Relaxed structures: TiSi2

Biaxial strain was applied to TiSi2 in the (010) plane. Positive strain is tensile. The atoms and the rest of the lattice relaxed, so that the only stress is the imposed one.

TiSi2 (Fddd), -0.8% biaxial strain in the (010) plane, relaxed in PBE (VASP):
{"group": "Fddd", "origin": 2, "cell": {"a": 4.768, "b": 8.278, "c": 8.488}, "sites": [["Si", "16f", 0.125, 0.2883, 0.125], ["Ti", "8b", 0.125, 0.125, 0.625]]}

TiSi2 (Fddd), -1.6% biaxial strain in the (010) plane, relaxed in PBE (VASP):
{"group": "Fddd", "origin": 2, "cell": {"a": 4.729, "b": 8.29, "c": 8.42}, "sites": [["Si", "16f", 0.125, 0.2884, 0.125], ["Ti", "8b", 0.125, 0.125, 0.625]]}

TiSi2 (Fddd), -2.4% biaxial strain in the (010) plane, relaxed in PBE (VASP):
{"group": "Fddd", "origin": 2, "cell": {"a": 4.691, "b": 8.302, "c": 8.352}, "sites": [["Si", "16f", 0.125, 0.2886, 0.125], ["Ti", "8b", 0.125, 0.125, 0.625]]}

TiSi2 (Fddd), -2.4% biaxial strain in the (010) plane, other dimensions held, relaxed in PBE (VASP):
{"group": "Fddd", "origin": 2, "cell": {"a": 4.691, "b": 8.268, "c": 8.352}, "sites": [["Si", "16f", 0.125, 0.2886, 0.125], ["Ti", "8b", 0.125, 0.125, 0.625]]}
